Relaxed structures: Li2LaBiSe4

One point defect at a time was put into Li2LaBiSe4: Li vacancy (site 2 of 2); La vacancy. The perfect cell has 32 atoms. Its lattice was held, and the atoms relaxed.

Li2LaBiSe4 (P2/m), relaxed in PBEsol:
{"group": "P2/m", "cell": {"a": 6.865, "b": 4.171, "c": 7.195, "beta": 110.43}, "sites": [["Bi", "1g", 0.5, 0, 0.5], ["La", "1e", 0.5, 0.5, 0], ["Li", "1a", 0, 0, 0], ["Li", "1f", 0, 0.5, 0.5], ["Se", "2m", 0.2343, 0, 0.7407], ["Se", "2n", 0.2326, 0.5, 0.2498]]}

A neutral Li vacancy (site 2 of 2) in Li2LaBiSe4 (P2/m), 32-atom cell, relaxed in PBEsol:
{"group": "C2/m", "cell": {"a": 16.051, "b": 8.342, "c": 11.549, "beta": 92.87}, "sites": [["Bi", "8j", 0.1218, 0.2478, 0.7438], ["La", "2a", 0, 0, 0], ["La", "2b", 0, 0.5, 0], ["La", "4i", 0.2409, 0, 0.4933], ["Li", "2d", 0, 0.5, 0.5], ["Li", "4i", 0.2499, 0.5, 0.0011], ["Li", "8j", 0.1267, 0.2506, 0.2467], ["Se", "4i", 0.0056, 0, 0.2596], ["Se", "4i", 0.0068, 0.5, 0.2598], ["Se", "4i", 0.2463, 0, 0.2364], ["Se", "4i", 0.249, 0.5, 0.2442], ["Se", "8j", 0.1197, 0.2643, 0.4971], ["Se", "8j", 0.1313, 0.2506, 0.0019]]}

A neutral La vacancy in Li2LaBiSe4 (P2/m), 32-atom cell, spin-polarized, relaxed in PBEsol:
{"group": "C2/m", "cell": {"a": 16.051, "b": 8.342, "c": 11.549, "beta": 92.87}, "sites": [["Bi", "8j", 0.1225, 0.2435, 0.7574], ["La", "2b", 0, 0.5, 0], ["La", "4i", 0.2495, 0, 0.4995], ["Li", "2c", 0, 0, 0.5], ["Li", "2d", 0, 0.5, 0.5], ["Li", "4i", 0.247, 0, 0.0039], ["Li", "8j", 0.1235, 0.2341, 0.244], ["Se", "4i", 0.0016, 0, 0.2666], ["Se", "4i", 0.0048, 0.5, 0.2594], ["Se", "4i", 0.2448, 0, 0.2408], ["Se", "4i", 0.246, 0.5, 0.2387], ["Se", "8j", 0.1188, 0.2512, 0.4969], ["Se", "8j", 0.1353, 0.2535, 0.0013]]}
